Relaxed structures: Co3NiSi8

Biaxial strain was applied to Co3NiSi8 in the (010) plane. Positive strain is tensile. The atoms and the rest of the lattice relaxed, so that the only stress is the imposed one.

Co3NiSi8 (Cmmm), -1% biaxial strain in the (010) plane, relaxed in PBE (VASP):
{"group": "Cmmm", "cell": {"a": 7.508, "b": 10.883, "c": 3.758}, "sites": [["Co", "2c", 0, 0.5, 0.5], ["Co", "4e", 0.25, 0.25, 0], ["Ni", "2d", 0, 0, 0.5], ["Si", "4i", 0, 0.1279, 0], ["Si", "4i", 0, 0.3757, 0], ["Si", "8q", 0.2466, 0.3737, 0.5]]}

Co3NiSi8 (Cmmm), +1% biaxial strain in the (010) plane, relaxed in PBE (VASP):
{"group": "Cmmm", "cell": {"a": 7.66, "b": 10.62, "c": 3.834}, "sites": [["Co", "2c", 0, 0.5, 0.5], ["Co", "4e", 0.25, 0.25, 0], ["Ni", "2d", 0, 0, 0.5], ["Si", "4i", 0, 0.1276, 0], ["Si", "4i", 0, 0.3757, 0], ["Si", "8q", 0.2463, 0.3738, 0.5]]}

Co3NiSi8 (Cmmm), +2% biaxial strain in the (010) plane, relaxed in PBE (VASP):
{"group": "Cmmm", "cell": {"a": 7.736, "b": 10.505, "c": 3.872}, "sites": [["Co", "2c", 0, 0.5, 0.5], ["Co", "4e", 0.25, 0.25, 0], ["Ni", "2d", 0, 0, 0.5], ["Si", "4i", 0, 0.1274, 0], ["Si", "4i", 0, 0.3757, 0], ["Si", "8q", 0.2462, 0.3739, 0.5]]}

Co3NiSi8 (Cmmm), +2% biaxial strain in the (010) plane, other dimensions held, relaxed in PBE (VASP):
{"group": "Cmmm", "cell": {"a": 7.736, "b": 10.747, "c": 3.872}, "sites": [["Co", "2c", 0, 0.5, 0.5], ["Co", "4e", 0.25, 0.25, 0], ["Ni", "2d", 0, 0, 0.5], ["Si", "4i", 0, 0.1278, 0], ["Si", "4i", 0, 0.3757, 0], ["Si", "8q", 0.2461, 0.3737, 0.5]]}
